Relaxed structures: Sc3Ir2Ga4

Films of Sc3Ir2Ga4 were cut with (001), (100) or (110) faces. Each has the bulk's composition, and bare surfaces. Indices refer to the conventional cell of the ordered crystal (C2/m). The in-plane lattice was held at the bulk's, and all atoms relaxed.

Sc3Ir2Ga4 (C2/m), relaxed in PBEsol:
{"group": "C2/m", "cell": {"a": 9.818, "b": 4.389, "c": 7.999, "beta": 119.52}, "sites": [["Ga", "4i", 0.0781, 0, 0.4078], ["Ga", "4i", 0.1892, 0.5, 0.0247], ["Ir", "4i", 0.106, 0.5, 0.2743], ["Sc", "2a", 0, 0, 0], ["Sc", "4i", 0.1678, 0.5, 0.6609]]}

The (001) surface of Sc3Ir2Ga4 (C2/m), 13.9 Å film, relaxed in r2SCAN:
18
Lattice="4.4042 0 0 -2.2021 4.9449 0 0 0 25.6345" pbc="T T F"
Ga 0 3.013 6.56
Sc 2.202 0.953 6.792
Ir 2.202 3.992 7.244
Ga 0 0.92 8.86
Ga 2.202 2.362 9.279
Sc 0 4.197 9.47
Ir 2.202 3.986 11.222
Sc 0 1.857 11.509
Ga 0 4.671 12.343
Ga 2.202 2.294 13.291
Sc 0 0.164 14.125
Ir 0 2.98 14.413
Sc 2.202 2.768 16.165
Ga 0 4.604 16.355
Ga 0 1.101 16.774
Ir 0 2.973 18.39
Sc 2.202 1.068 18.842
Ga 2.202 3.952 19.075

The (001) surface of Sc3Ir2Ga4 (C2/m), 13.9 Å film, relaxed in PBEsol:
18
Lattice="4.389 0 0 -2.1945 4.908 0 0 0 25.6345" pbc="T T F"
Ga 0 2.913 6.642
Sc 2.194 0.884 6.853
Ir 2.194 3.927 7.304
Ga 0 0.89 8.914
Ga 2.194 2.299 9.332
Sc 0 4.135 9.499
Ir 2.194 3.957 11.237
Sc 0 1.845 11.53
Ga 0 4.651 12.338
Ga 2.194 2.263 13.297
Sc 0 0.161 14.104
Ir 0 2.957 14.397
Sc 2.194 2.779 16.136
Ga 0 4.615 16.303
Ga 0 1.115 16.72
Ir 0 2.986 18.331
Sc 2.194 1.122 18.781
Ga 2.194 4.001 18.993

The (100) surface of Sc3Ir2Ga4 (C2/m), 8.5 Å film, relaxed in r2SCAN:
18
Lattice="8.0498 0 0 0 4.4042 0 0 0 20.5055" pbc="T T F"
Ga 1.919 0 6.243
Sc 7.061 0 6.719
Ga 5.287 2.202 7.271
Ir 4.149 0 7.371
Sc 2.537 2.202 8.001
Ga 7.65 2.202 8.409
Ir 0.788 0 8.888
Ga 3.197 0 9.716
Sc 6.167 0 9.719
Sc 1.138 2.202 10.786
Ga 4.108 2.202 10.789
Ir 6.517 2.202 11.617
Ga 7.705 0 12.096
Sc 4.769 0 12.504
Ir 3.156 2.202 13.134
Ga 2.018 0 13.234
Sc 0.244 2.202 13.787
Ga 5.387 2.202 14.263

The (100) surface of Sc3Ir2Ga4 (C2/m), 8.5 Å film, relaxed in PBEsol:
18
Lattice="7.9992 0 0 0 4.389 0 0 0 20.5055" pbc="T T F"
Ga 1.849 0 6.325
Sc 6.976 0 6.782
Ir 4.113 0 7.416
Ga 5.238 2.194 7.357
Sc 2.5 2.194 8.022
Ga 7.572 2.194 8.497
Ir 0.764 0 8.931
Sc 6.081 0 9.712
Ga 3.152 0 9.76
Ga 4.107 2.194 10.745
Sc 1.178 2.194 10.793
Ir 6.495 2.194 11.575
Ga 7.687 0 12.008
Sc 4.76 0 12.484
Ga 2.021 0 13.149
Ir 3.146 2.194 13.09
Sc 0.283 2.194 13.724
Ga 5.41 2.194 14.181

The (110) surface of Sc3Ir2Ga4 (C2/m), 7.8 Å film, relaxed in r2SCAN:
18
Lattice="5.4131 -0.0169 0 -1.8134 7.2171 0 0 0 19.981" pbc="T T F"
Ga 1.107 0.614 6.648
Ir 3.047 5.949 7.026
Sc 1.725 3.45 7.238
Ga 4.4 3.854 7.746
Sc 3.811 1.044 7.891
Ga 0.525 5.882 7.872
Ga 1.004 1.434 9.17
Sc 3.198 5.826 9.524
Ir 2.906 3.023 9.687
Ir 0.688 6.91 10.294
Sc 0.396 4.108 10.457
Ga 4.404 1.283 10.811
Sc 1.596 1.673 12.09
Ga 3.069 4.052 12.11
Ga -0.805 6.079 12.235
Sc 1.869 6.484 12.743
Ir 0.547 3.985 12.955
Ga 4.301 2.102 13.333

The (110) surface of Sc3Ir2Ga4 (C2/m), 7.8 Å film, relaxed in PBEsol:
18
Lattice="5.3763 0.0001 0 -1.7786 7.1444 0 0 0 19.981" pbc="T T F"
Ga 1.08 0.656 6.606
Ir 3.055 5.915 7.057
Sc 1.751 3.449 7.245
Ga 4.415 3.802 7.758
Sc 3.776 1.042 7.917
Ga 0.511 5.847 7.877
Ga 0.983 1.431 9.142
Sc 3.189 5.774 9.545
Ir 2.899 3.004 9.687
Ir 0.702 6.849 10.294
Sc 0.412 4.079 10.436
Ga 4.396 1.277 10.839
Sc 1.604 1.666 12.064
Ga 3.09 4.005 12.104
Ga -0.815 6.05 12.223
Sc 1.849 6.404 12.736
Ir 0.545 3.938 12.924
Ga 4.299 2.052 13.375
